Relaxed structures: LaCuO2

Biaxial strain was applied to LaCuO2 in the (0001) plane. Positive strain is tensile. The atoms and the rest of the lattice relaxed, so that the only stress is the imposed one.

LaCuO2 (R-3m), relaxed in PBEsol+U (VASP):
{"group": "R-3m", "cell": {"a": 3.81, "c": 16.803}, "sites": [["Cu", "3b", 0, 0, 0.5], ["La", "3a", 0, 0, 0], ["O", "6c", 0, 0, 0.3938]]}

LaCuO2 (R-3m), relaxed in r2SCAN+D3(BJ)-ATM+SOC (our DFT code):
{"group": "R-3m", "cell": {"a": 3.842, "c": 16.864}, "sites": [["Cu", "3b", 0, 0, 0.5], ["La", "3a", 0, 0, 0], ["O", "6c", 0, 0, 0.3937]]}

LaCuO2 (R-3m), relaxed in SCAN+rVV10 (VASP):
{"group": "R-3m", "cell": {"a": 3.825, "c": 16.903}, "sites": [["Cu", "3b", 0, 0, 0.5], ["La", "3a", 0, 0, 0], ["O", "6c", 0, 0, 0.3937]]}

LaCuO2 (R-3m), relaxed in rev-vdW-DF2 (CP2K):
{"group": "R-3m", "cell": {"a": 3.866, "c": 17.087}, "sites": [["Cu", "3b", 0, 0, 0.5], ["La", "3a", 0, 0, 0], ["O", "6c", 0, 0, 0.3931]]}

LaCuO2 (R-3m), -2.4% biaxial strain in the (0001) plane, relaxed in HSE06 (our DFT code):
{"group": "R-3m", "cell": {"a": 3.743, "c": 17.337}, "sites": [["Cu", "3b", 0, 0, 0.5], ["La", "3a", 0, 0, 0], ["O", "6c", 0, 0, 0.3955]]}

LaCuO2 (R-3m), -2.4% biaxial strain in the (0001) plane, relaxed in PBEsol (our DFT code):
{"group": "R-3m", "cell": {"a": 3.732, "c": 17.079}, "sites": [["Cu", "3b", 0, 0, 0.5], ["La", "3a", 0, 0, 0], ["O", "6c", 0, 0, 0.3952]]}

LaCuO2 (R-3m), -2.4% biaxial strain in the (0001) plane, relaxed in r2SCAN (our DFT code):
{"group": "R-3m", "cell": {"a": 3.76, "c": 17.209}, "sites": [["Cu", "3b", 0, 0, 0.5], ["La", "3a", 0, 0, 0], ["O", "6c", 0, 0, 0.3955]]}

LaCuO2 (R-3m), -2.4% biaxial strain in the (0001) plane, relaxed in PBEsol+U (VASP):
{"group": "R-3m", "cell": {"a": 3.719, "c": 17.12}, "sites": [["Cu", "3b", 0, 0, 0.5], ["La", "3a", 0, 0, 0], ["O", "6c", 0, 0, 0.3957]]}

LaCuO2 (R-3m), -2.4% biaxial strain in the (0001) plane, relaxed in r2SCAN+D3(BJ)-ATM+SOC (our DFT code):
{"group": "R-3m", "cell": {"a": 3.749, "c": 17.188}, "sites": [["Cu", "3b", 0, 0, 0.5], ["La", "3a", 0, 0, 0], ["O", "6c", 0, 0, 0.3956]]}

LaCuO2 (R-3m), -2.4% biaxial strain in the (0001) plane, relaxed in SCAN+rVV10 (VASP):
{"group": "R-3m", "cell": {"a": 3.733, "c": 17.203}, "sites": [["Cu", "3b", 0, 0, 0.5], ["La", "3a", 0, 0, 0], ["O", "6c", 0, 0, 0.3954]]}

LaCuO2 (R-3m), -2.4% biaxial strain in the (0001) plane, relaxed in rev-vdW-DF2 (CP2K):
{"group": "R-3m", "cell": {"a": 3.773, "c": 17.409}, "sites": [["Cu", "3b", 0, 0, 0.5], ["La", "3a", 0, 0, 0], ["O", "6c", 0, 0, 0.3949]]}

LaCuO2 (R-3m), -1.2% biaxial strain in the (0001) plane, relaxed in HSE06 (our DFT code):
{"group": "R-3m", "cell": {"a": 3.789, "c": 17.184}, "sites": [["Cu", "3b", 0, 0, 0.5], ["La", "3a", 0, 0, 0], ["O", "6c", 0, 0, 0.3947]]}

LaCuO2 (R-3m), -1.2% biaxial strain in the (0001) plane, relaxed in PBEsol (our DFT code):
{"group": "R-3m", "cell": {"a": 3.778, "c": 16.915}, "sites": [["Cu", "3b", 0, 0, 0.5], ["La", "3a", 0, 0, 0], ["O", "6c", 0, 0, 0.3942]]}

LaCuO2 (R-3m), -1.2% biaxial strain in the (0001) plane, relaxed in r2SCAN (our DFT code):
{"group": "R-3m", "cell": {"a": 3.806, "c": 17.047}, "sites": [["Cu", "3b", 0, 0, 0.5], ["La", "3a", 0, 0, 0], ["O", "6c", 0, 0, 0.3946]]}

LaCuO2 (R-3m), -1.2% biaxial strain in the (0001) plane, relaxed in PBEsol+U (VASP):
{"group": "R-3m", "cell": {"a": 3.765, "c": 16.959}, "sites": [["Cu", "3b", 0, 0, 0.5], ["La", "3a", 0, 0, 0], ["O", "6c", 0, 0, 0.3947]]}

LaCuO2 (R-3m), -1.2% biaxial strain in the (0001) plane, relaxed in r2SCAN+D3(BJ)-ATM+SOC (our DFT code):
{"group": "R-3m", "cell": {"a": 3.795, "c": 17.024}, "sites": [["Cu", "3b", 0, 0, 0.5], ["La", "3a", 0, 0, 0], ["O", "6c", 0, 0, 0.3947]]}

LaCuO2 (R-3m), -1.2% biaxial strain in the (0001) plane, relaxed in SCAN+rVV10 (VASP):
{"group": "R-3m", "cell": {"a": 3.779, "c": 17.05}, "sites": [["Cu", "3b", 0, 0, 0.5], ["La", "3a", 0, 0, 0], ["O", "6c", 0, 0, 0.3946]]}

LaCuO2 (R-3m), -1.2% biaxial strain in the (0001) plane, relaxed in rev-vdW-DF2 (CP2K):
{"group": "R-3m", "cell": {"a": 3.82, "c": 17.24}, "sites": [["Cu", "3b", 0, 0, 0.5], ["La", "3a", 0, 0, 0], ["O", "6c", 0, 0, 0.3939]]}

LaCuO2 (R-3m), +1.2% biaxial strain in the (0001) plane, relaxed in HSE06 (our DFT code):
{"group": "R-3m", "cell": {"a": 3.881, "c": 16.889}, "sites": [["Cu", "3b", 0, 0, 0.5], ["La", "3a", 0, 0, 0], ["O", "6c", 0, 0, 0.393]]}

LaCuO2 (R-3m), +1.2% biaxial strain in the (0001) plane, relaxed in PBEsol (our DFT code):
{"group": "R-3m", "cell": {"a": 3.87, "c": 16.601}, "sites": [["Cu", "3b", 0, 0, 0.5], ["La", "3a", 0, 0, 0], ["O", "6c", 0, 0, 0.3924]]}

LaCuO2 (R-3m), +1.2% biaxial strain in the (0001) plane, relaxed in r2SCAN (our DFT code):
{"group": "R-3m", "cell": {"a": 3.899, "c": 16.734}, "sites": [["Cu", "3b", 0, 0, 0.5], ["La", "3a", 0, 0, 0], ["O", "6c", 0, 0, 0.3928]]}

LaCuO2 (R-3m), +1.2% biaxial strain in the (0001) plane, relaxed in PBEsol+U (VASP):
{"group": "R-3m", "cell": {"a": 3.856, "c": 16.65}, "sites": [["Cu", "3b", 0, 0, 0.5], ["La", "3a", 0, 0, 0], ["O", "6c", 0, 0, 0.3929]]}

LaCuO2 (R-3m), +1.2% biaxial strain in the (0001) plane, relaxed in r2SCAN+D3(BJ)-ATM+SOC (our DFT code):
{"group": "R-3m", "cell": {"a": 3.888, "c": 16.708}, "sites": [["Cu", "3b", 0, 0, 0.5], ["La", "3a", 0, 0, 0], ["O", "6c", 0, 0, 0.3928]]}

LaCuO2 (R-3m), +1.2% biaxial strain in the (0001) plane, relaxed in SCAN+rVV10 (VASP):
{"group": "R-3m", "cell": {"a": 3.871, "c": 16.75}, "sites": [["Cu", "3b", 0, 0, 0.5], ["La", "3a", 0, 0, 0], ["O", "6c", 0, 0, 0.3928]]}

LaCuO2 (R-3m), +1.2% biaxial strain in the (0001) plane, relaxed in rev-vdW-DF2 (CP2K):
{"group": "R-3m", "cell": {"a": 3.912, "c": 16.927}, "sites": [["Cu", "3b", 0, 0, 0.5], ["La", "3a", 0, 0, 0], ["O", "6c", 0, 0, 0.3922]]}

LaCuO2 (R-3m), +2.4% biaxial strain in the (0001) plane, relaxed in HSE06 (our DFT code):
{"group": "R-3m", "cell": {"a": 3.927, "c": 16.747}, "sites": [["Cu", "3b", 0, 0, 0.5], ["La", "3a", 0, 0, 0], ["O", "6c", 0, 0, 0.3922]]}

LaCuO2 (R-3m), +2.4% biaxial strain in the (0001) plane, relaxed in PBEsol (our DFT code):
{"group": "R-3m", "cell": {"a": 3.916, "c": 16.449}, "sites": [["Cu", "3b", 0, 0, 0.5], ["La", "3a", 0, 0, 0], ["O", "6c", 0, 0, 0.3914]]}

LaCuO2 (R-3m), +2.4% biaxial strain in the (0001) plane, relaxed in r2SCAN (our DFT code):
{"group": "R-3m", "cell": {"a": 3.945, "c": 16.582}, "sites": [["Cu", "3b", 0, 0, 0.5], ["La", "3a", 0, 0, 0], ["O", "6c", 0, 0, 0.392]]}

LaCuO2 (R-3m), +2.4% biaxial strain in the (0001) plane, relaxed in PBEsol+U (VASP):
{"group": "R-3m", "cell": {"a": 3.902, "c": 16.5}, "sites": [["Cu", "3b", 0, 0, 0.5], ["La", "3a", 0, 0, 0], ["O", "6c", 0, 0, 0.392]]}

LaCuO2 (R-3m), +2.4% biaxial strain in the (0001) plane, relaxed in r2SCAN+D3(BJ)-ATM+SOC (our DFT code):
{"group": "R-3m", "cell": {"a": 3.934, "c": 16.554}, "sites": [["Cu", "3b", 0, 0, 0.5], ["La", "3a", 0, 0, 0], ["O", "6c", 0, 0, 0.3919]]}

LaCuO2 (R-3m), +2.4% biaxial strain in the (0001) plane, relaxed in SCAN+rVV10 (VASP):
{"group": "R-3m", "cell": {"a": 3.916, "c": 16.579}, "sites": [["Cu", "3b", 0, 0, 0.5], ["La", "3a", 0, 0, 0], ["O", "6c", 0, 0, 0.3918]]}

LaCuO2 (R-3m), +2.4% biaxial strain in the (0001) plane, relaxed in rev-vdW-DF2 (CP2K):
{"group": "R-3m", "cell": {"a": 3.959, "c": 16.772}, "sites": [["Cu", "3b", 0, 0, 0.5], ["La", "3a", 0, 0, 0], ["O", "6c", 0, 0, 0.3913]]}

LaCuO2 (R-3m), +2.4% biaxial strain in the (0001) plane, other dimensions held, relaxed in HSE06 (our DFT code):
{"group": "R-3m", "cell": {"a": 3.927, "c": 17.035}, "sites": [["Cu", "3b", 0, 0, 0.5], ["La", "3a", 0, 0, 0], ["O", "6c", 0, 0, 0.3931]]}

LaCuO2 (R-3m), +2.4% biaxial strain in the (0001) plane, other dimensions held, relaxed in PBEsol (our DFT code):
{"group": "R-3m", "cell": {"a": 3.916, "c": 16.756}, "sites": [["Cu", "3b", 0, 0, 0.5], ["La", "3a", 0, 0, 0], ["O", "6c", 0, 0, 0.3925]]}

LaCuO2 (R-3m), +2.4% biaxial strain in the (0001) plane, other dimensions held, relaxed in r2SCAN (our DFT code):
{"group": "R-3m", "cell": {"a": 3.945, "c": 16.89}, "sites": [["Cu", "3b", 0, 0, 0.5], ["La", "3a", 0, 0, 0], ["O", "6c", 0, 0, 0.393]]}

LaCuO2 (R-3m), +2.4% biaxial strain in the (0001) plane, other dimensions held, relaxed in PBEsol+U (VASP):
{"group": "R-3m", "cell": {"a": 3.902, "c": 16.801}, "sites": [["Cu", "3b", 0, 0, 0.5], ["La", "3a", 0, 0, 0], ["O", "6c", 0, 0, 0.393]]}

LaCuO2 (R-3m), +2.4% biaxial strain in the (0001) plane, other dimensions held, relaxed in r2SCAN+D3(BJ)-ATM+SOC (our DFT code):
{"group": "R-3m", "cell": {"a": 3.934, "c": 16.865}, "sites": [["Cu", "3b", 0, 0, 0.5], ["La", "3a", 0, 0, 0], ["O", "6c", 0, 0, 0.393]]}

LaCuO2 (R-3m), +2.4% biaxial strain in the (0001) plane, other dimensions held, relaxed in SCAN+rVV10 (VASP):
{"group": "R-3m", "cell": {"a": 3.916, "c": 16.904}, "sites": [["Cu", "3b", 0, 0, 0.5], ["La", "3a", 0, 0, 0], ["O", "6c", 0, 0, 0.393]]}

LaCuO2 (R-3m), +2.4% biaxial strain in the (0001) plane, other dimensions held, relaxed in rev-vdW-DF2 (CP2K):
{"group": "R-3m", "cell": {"a": 3.959, "c": 17.087}, "sites": [["Cu", "3b", 0, 0, 0.5], ["La", "3a", 0, 0, 0], ["O", "6c", 0, 0, 0.3923]]}
